Relaxed structures: BeSe

In BeSe, a fraction x of the Se atoms was replaced by Te. Every composition used one cell of 8 atoms with 4 of these sites, and the atoms and the lattice relaxed.

BeSe (P42/mnm), relaxed in LDA (VASP):
{"group": "P4_2/mnm", "cell": {"a": 6.183, "c": 3.621}, "sites": [["Be", "4f", 0.1691, 0.1691, 0], ["Se", "4g", 0.1911, 0.8089, 0]]}

BeSe (P42/mnm), relaxed in r2SCAN+D3(BJ) (our DFT code):
{"group": "P4_2/mnm", "cell": {"a": 6.227, "c": 3.65}, "sites": [["Be", "4f", 0.1688, 0.1688, 0], ["Se", "4g", 0.1915, 0.8085, 0]]}

Be4TeSe3 (Amm2), relaxed in r2SCAN (our DFT code):
{"group": "Amm2", "cell": {"a": 3.757, "b": 8.957, "c": 9.216}, "sites": [["Be", "2b", 0.5, 0, 0.3461], ["Be", "2b", 0.5, 0, 0.6702], ["Be", "4d", 0, 0.1757, 0.9902], ["Se", "2a", 0, 0, 0.8068], ["Se", "4e", 0.5, 0.1895, 0.5023], ["Te", "2a", 0, 0, 0.1919]]}

Be4TeSe3 (Amm2), relaxed in PBEsol (our DFT code):
{"group": "Amm2", "cell": {"a": 3.734, "b": 8.896, "c": 9.147}, "sites": [["Be", "2b", 0.5, 0, 0.3462], ["Be", "2b", 0.5, 0, 0.6702], ["Be", "4d", 0, 0.1756, 0.9897], ["Se", "2a", 0, 0, 0.807], ["Se", "4e", 0.5, 0.1896, 0.5027], ["Te", "2a", 0, 0, 0.1917]]}

Be4TeSe3 (Amm2), relaxed in r2SCAN+D3(BJ) (our DFT code):
{"group": "Amm2", "cell": {"a": 3.741, "b": 8.891, "c": 9.16}, "sites": [["Be", "2b", 0.5, 0, 0.3465], ["Be", "2b", 0.5, 0, 0.67], ["Be", "4d", 0, 0.1753, 0.9899], ["Se", "2a", 0, 0, 0.8062], ["Se", "4e", 0.5, 0.1902, 0.5026], ["Te", "2a", 0, 0, 0.1925]]}

Be2TeSe (Cmmm), relaxed in PBEsol (our DFT code):
{"group": "Cmmm", "cell": {"a": 8.993, "b": 9.459, "c": 3.819}, "sites": [["Be", "4g", 0.1827, 0, 0], ["Be", "4j", 0, 0.3442, 0.5], ["Se", "4h", 0.1877, 0.5, 0.5], ["Te", "4i", 0, 0.1934, 0]]}

Be2TeSe (Cmmm), relaxed in LDA (VASP):
{"group": "Cmmm", "cell": {"a": 8.92, "b": 9.406, "c": 3.794}, "sites": [["Be", "4g", 0.1828, 0, 0], ["Be", "4j", 0, 0.3443, 0.5], ["Se", "4h", 0.188, 0.5, 0.5], ["Te", "4i", 0, 0.1937, 0]]}

Be2TeSe (Cmmm), relaxed in r2SCAN+D3(BJ) (our DFT code):
{"group": "Cmmm", "cell": {"a": 8.988, "b": 9.484, "c": 3.828}, "sites": [["Be", "4g", 0.1824, 0, 0], ["Be", "4j", 0, 0.3445, 0.5], ["Se", "4h", 0.1883, 0.5, 0.5], ["Te", "4i", 0, 0.1942, 0]]}

Be4Te3Se (Amm2), relaxed in r2SCAN (our DFT code):
{"group": "Amm2", "cell": {"a": 3.93, "b": 9.631, "c": 9.409}, "sites": [["Be", "2a", 0, 0, 0.1838], ["Be", "2a", 0, 0, 0.8326], ["Be", "4e", 0.5, 0.1622, 0.4897], ["Se", "2b", 0.5, 0, 0.3107], ["Te", "2b", 0.5, 0, 0.6888], ["Te", "4d", 0, 0.1922, 0.0024]]}

Be4Te3Se (Amm2), relaxed in PBEsol (our DFT code):
{"group": "Amm2", "cell": {"a": 3.899, "b": 9.547, "c": 9.331}, "sites": [["Be", "2a", 0, 0, 0.1838], ["Be", "2a", 0, 0, 0.8328], ["Be", "4e", 0.5, 0.1622, 0.4894], ["Se", "2b", 0.5, 0, 0.3105], ["Te", "2b", 0.5, 0, 0.6888], ["Te", "4d", 0, 0.1921, 0.0027]]}

Be4Te3Se (Amm2), relaxed in r2SCAN+D3(BJ) (our DFT code):
{"group": "Amm2", "cell": {"a": 3.911, "b": 9.568, "c": 9.337}, "sites": [["Be", "2a", 0, 0, 0.1835], ["Be", "2a", 0, 0, 0.8331], ["Be", "4e", 0.5, 0.1619, 0.4894], ["Se", "2b", 0.5, 0, 0.3099], ["Te", "2b", 0.5, 0, 0.6895], ["Te", "4d", 0, 0.1929, 0.0026]]}

BeTe (P42/mnm), relaxed in r2SCAN+D3(BJ) (our DFT code):
{"group": "P4_2/mnm", "cell": {"a": 6.833, "c": 3.993}, "sites": [["Be", "4f", 0.1691, 0.1691, 0], ["Te", "4g", 0.1908, 0.8092, 0]]}
